Relaxed structures: Sc2HfIr2

One point defect at a time was put into Sc2HfIr2: Hf-on-Ir antisite; B interstitial. The perfect cell has 45 atoms. Its lattice was held, and the atoms relaxed.

A neutral Hf-on-Ir antisite in Sc2HfIr2 (P-3m1), 45-atom cell, relaxed in r2SCAN:
{"group": "R3m", "cell": {"a": 13.426, "c": 17.038}, "sites": [["Hf", "3a", 0, 0, 0.4777], ["Hf", "9b", 0.2161, 0.4322, 0.1086], ["Hf", "9b", 0.2219, 0.4438, 0.779], ["Hf", "9b", 0.2221, 0.4442, 0.4446], ["Ir", "3a", 0, 0, 0.1625], ["Ir", "3a", 0, 0, 0.8308], ["Ir", "9b", 0.1083, 0.2166, 0.3955], ["Ir", "9b", 0.1102, 0.2204, 0.0576], ["Ir", "9b", 0.111, 0.5555, 0.3919], ["Ir", "18c", 0.0009, 0.3352, 0.4989], ["Sc", "3a", 0, 0, 0.3173], ["Sc", "3a", 0, 0, 0.666], ["Sc", "3a", 0, 0, 0.9953], ["Sc", "9b", 0.1045, 0.5522, 0.2289], ["Sc", "9b", 0.109, 0.5545, 0.8936], ["Sc", "9b", 0.1111, 0.2222, 0.8934], ["Sc", "18c", 0.0005, 0.3325, 0.6629]]}

A neutral Hf-on-Ir antisite in Sc2HfIr2 (P-3m1), 45-atom cell, relaxed in PBEsol:
{"group": "R3m", "cell": {"a": 13.366, "c": 16.852}, "sites": [["Hf", "3a", 0, 0, 0.8145], ["Hf", "9b", 0.2171, 0.4341, 0.4422], ["Hf", "9b", 0.222, 0.444, 0.1121], ["Hf", "9b", 0.2222, 0.1111, 0.1109], ["Ir", "3a", 0, 0, 0.1638], ["Ir", "3a", 0, 0, 0.4959], ["Ir", "9b", 0.1092, 0.2185, 0.7284], ["Ir", "9b", 0.1104, 0.2208, 0.3912], ["Ir", "9b", 0.1109, 0.5554, 0.7253], ["Ir", "18c", 0.0009, 0.3353, 0.8318], ["Sc", "3a", 0, 0, 0.3284], ["Sc", "3a", 0, 0, 0.6524], ["Sc", "3a", 0, 0, 0.9986], ["Sc", "9b", 0.1034, 0.5517, 0.5622], ["Sc", "9b", 0.1093, 0.5547, 0.2271], ["Sc", "9b", 0.111, 0.222, 0.2268], ["Sc", "18c", 0.0001, 0.3326, 0.9961]]}

A neutral B interstitial in Sc2HfIr2 (P-3m1), 45-atom cell, relaxed in r2SCAN:
{"group": "R3m", "cell": {"a": 13.426, "c": 17.038}, "sites": [["B", "3a", 0, 0, 0.4481], ["Hf", "3a", 0, 0, 0.005], ["Hf", "3a", 0, 0, 0.3082], ["Hf", "3a", 0, 0, 0.6945], ["Hf", "18c", 0, 0.3346, 0.3262], ["Ir", "9b", 0.105, 0.21, 0.3812], ["Ir", "9b", 0.1098, 0.5549, 0.7159], ["Ir", "9b", 0.1108, 0.5554, 0.3877], ["Ir", "9b", 0.2205, 0.4411, 0.9398], ["Ir", "9b", 0.2214, 0.4427, 0.2862], ["Ir", "9b", 0.2218, 0.4436, 0.6121], ["Sc", "9b", 0.0916, 0.1833, 0.5521], ["Sc", "9b", 0.1056, 0.5528, 0.8785], ["Sc", "9b", 0.1061, 0.2122, 0.8816], ["Sc", "9b", 0.2093, 0.4185, 0.4521], ["Sc", "9b", 0.2193, 0.4387, 0.779], ["Sc", "9b", 0.2221, 0.4442, 0.1073]]}

A neutral B interstitial in Sc2HfIr2 (P-3m1), 45-atom cell, relaxed in PBEsol:
{"group": "R3m", "cell": {"a": 13.366, "c": 16.852}, "sites": [["B", "3a", 0, 0, 0.781], ["Hf", "3a", 0, 0, 0.0293], ["Hf", "3a", 0, 0, 0.3381], ["Hf", "3a", 0, 0, 0.6399], ["Hf", "18c", 0.0013, 0.3335, 0.9928], ["Ir", "9b", 0.1046, 0.2093, 0.7141], ["Ir", "9b", 0.1096, 0.5548, 0.0488], ["Ir", "9b", 0.1102, 0.5551, 0.7205], ["Ir", "9b", 0.2205, 0.441, 0.2734], ["Ir", "9b", 0.2216, 0.4432, 0.6203], ["Ir", "9b", 0.222, 0.4441, 0.9458], ["Sc", "9b", 0.0915, 0.1829, 0.8856], ["Sc", "9b", 0.1046, 0.5523, 0.2116], ["Sc", "9b", 0.106, 0.2121, 0.2144], ["Sc", "9b", 0.2087, 0.4174, 0.7858], ["Sc", "9b", 0.2196, 0.4393, 0.1126], ["Sc", "9b", 0.2221, 0.1111, 0.7742]]}
